Relaxed structures: Y5Bi4Te

One point defect at a time was put into Y5Bi4Te: Te-on-Y antisite (next to 4 Bi and 2 Te); Bi vacancy; Y-on-Bi antisite. The perfect cell has 30 atoms. Its lattice was held, and the atoms relaxed.

Y5Bi4Te (I4/m), relaxed in PBEsol:
{"group": "I4/m", "cell": {"a": 9.817, "c": 6.207}, "sites": [["Bi", "8h", 0.1001, 0.7008, 0], ["Te", "2b", 0, 0, 0.5], ["Y", "2a", 0, 0, 0], ["Y", "8h", 0.1006, 0.6989, 0.5]]}

A neutral Te-on-Y antisite (next to 4 Bi and 2 Te) in Y5Bi4Te (I4/m), 30-atom cell, relaxed in r2SCAN:
{"group": "I4/m", "cell": {"a": 9.952, "c": 18.874}, "sites": [["Bi", "8h", 0.0999, 0.7066, 0], ["Bi", "16i", 0.0998, 0.699, 0.3344], ["Te", "2a", 0, 0, 0], ["Te", "2b", 0, 0, 0.5], ["Te", "4e", 0, 0, 0.1833], ["Y", "4e", 0, 0, 0.3399], ["Y", "8h", 0.1012, 0.6967, 0.5], ["Y", "16i", 0.1004, 0.701, 0.168]]}

A neutral Te-on-Y antisite (next to 4 Bi and 2 Te) in Y5Bi4Te (I4/m), 30-atom cell, relaxed in PBEsol:
{"group": "I4/m", "cell": {"a": 9.817, "c": 18.62}, "sites": [["Bi", "8h", 0.0993, 0.707, 0], ["Bi", "16i", 0.0994, 0.6989, 0.3343], ["Te", "2a", 0, 0, 0], ["Te", "2b", 0, 0, 0.5], ["Te", "4e", 0, 0, 0.1816], ["Y", "4e", 0, 0, 0.3399], ["Y", "8h", 0.099, 0.6987, 0.5], ["Y", "16i", 0.1002, 0.702, 0.1681]]}

A neutral Bi vacancy in Y5Bi4Te (I4/m), 30-atom cell, relaxed in r2SCAN:
29
Lattice="0 9.9523 0 9.9523 0 0 4.9762 -4.9762 -9.4372" pbc="T T T"
Bi 8.965 -2.979 -6.304
Y 5.975 -1.97 -6.295
Bi 12.927 -1.019 -6.306
Y 9.959 -0.004 -6.299
Bi 6.978 1.003 -6.268
Y 3.971 1.969 -6.298
Bi 10.961 2.988 -6.302
Y 7.997 3.979 -6.298
Te 4.968 4.977 -6.302
Y 11.922 5.974 -6.278
Y 6.946 0.998 -3.159
Bi 2.002 5.979 -3.169
Y 3.02 -0.997 -3.14
Te 9.944 0 -3.135
Bi 3.989 1.997 -3.133
Y 10.951 3.006 -3.142
Bi 7.951 3.957 -3.131
Y 4.982 4.972 -3.139
Y 8.947 6.945 -3.139
Bi 5.985 7.964 -3.135
Y 3.953 1.995 0
Bi 0.996 2.96 0
Y 7.989 3.985 0
Te 4.988 4.995 0
Y 1.969 5.978 0
Bi 8.932 6.969 0
Y 5.961 7.979 0
Bi 2.967 8.973 0
Y 0 9.932 0

A neutral Bi vacancy in Y5Bi4Te (I4/m), 30-atom cell, relaxed in PBEsol:
29
Lattice="0 9.817 0 9.817 0 0 4.9085 -4.9085 -9.3102" pbc="T T T"
Bi 8.847 -2.942 -6.217
Y 5.889 -1.961 -6.211
Bi 12.756 -0.997 -6.218
Y 9.824 -0.005 -6.216
Bi 6.88 0.984 -6.176
Y 3.921 1.962 -6.215
Bi 10.806 2.949 -6.216
Y 7.871 3.928 -6.214
Te 4.903 4.908 -6.215
Y 11.777 5.89 -6.208
Y 2.963 -0.98 -3.096
Te 9.812 0 -3.095
Y 6.868 0.982 -3.103
Bi 3.938 1.966 -3.093
Y 10.798 2.947 -3.099
Bi 7.848 3.912 -3.092
Y 4.915 4.904 -3.094
Bi 1.972 5.892 -3.134
Y 8.829 6.87 -3.095
Bi 5.898 7.857 -3.094
Y 3.928 1.982 0
Bi 0.992 2.918 0
Y 7.864 3.907 0
Te 4.922 4.941 0
Y 1.956 5.893 0
Bi 8.809 6.854 0
Y 5.875 7.876 0
Bi 2.915 8.862 0
Y 9.79 9.796 0

A neutral Y-on-Bi antisite in Y5Bi4Te (I4/m), 30-atom cell, relaxed in r2SCAN:
30
Lattice="0 9.9523 0 9.9523 0 0 4.9762 -4.9762 -9.4372" pbc="T T T"
Bi 9.102 -2.969 -6.386
Bi 11.076 3.052 -6.352
Y 6.048 -1.936 -6.256
Bi 13.016 -0.953 -6.273
Y 10.053 0.034 -6.276
Bi 7.07 1.033 -6.331
Y 4.076 1.986 -6.273
Y 8.107 4.013 -6.316
Te 5.1 4.986 -6.303
Y 12.144 6.033 -6.149
Y 7.168 1.057 -3.288
Y 11.024 3.04 -3.181
Bi 8.04 4.023 -3.164
Y 5.077 5.01 -3.161
Y 9.053 6.963 -3.164
Y 3.131 -0.963 -3.122
Te 10.076 0.01 -3.134
Bi 4.126 2.007 -3.051
Bi 2.094 6.009 -3.106
Bi 6.1 8.028 -3.085
Y 9.468 0.083 0
Y 5.971 0.626 0
Y 3.425 2.239 0
Bi 0.676 3.065 0
Y 7.736 3.807 0
Te 4.858 4.856 0
Y 2.017 6.025 0
Bi 9.04 6.864 0
Y 6.094 7.493 0
Bi 3.057 9.027 0

A neutral Y-on-Bi antisite in Y5Bi4Te (I4/m), 30-atom cell, relaxed in PBEsol:
30
Lattice="0 9.817 0 9.817 0 0 4.9085 -4.9085 -9.3102" pbc="T T T"
Bi 8.989 -2.925 -6.305
Bi 6.963 1.023 -6.258
Bi 10.913 3.048 -6.296
Y 5.971 -1.928 -6.159
Bi 12.846 -0.929 -6.204
Y 9.92 0.05 -6.193
Y 4.013 1.998 -6.178
Y 7.963 3.978 -6.218
Te 5.019 4.932 -6.211
Y 11.976 5.968 -6.032
Y 7.068 1.06 -3.278
Y 10.879 2.98 -3.151
Y 3.054 -0.931 -3.093
Te 9.927 0.024 -3.099
Bi 7.937 3.98 -3.106
Y 5.011 4.958 -3.117
Bi 2.055 5.931 -3.053
Y 8.922 6.907 -3.132
Bi 4.08 1.983 -3.005
Bi 6.005 7.957 -3.015
Y 9.626 -0.001 0
Y 5.945 0.57 0
Y 3.361 2.163 0
Bi 0.638 3.021 0
Y 7.609 3.827 0
Te 4.743 4.735 0
Y 1.971 5.913 0
Bi 8.889 6.768 0
Y 5.942 7.326 0
Bi 3.015 8.875 0
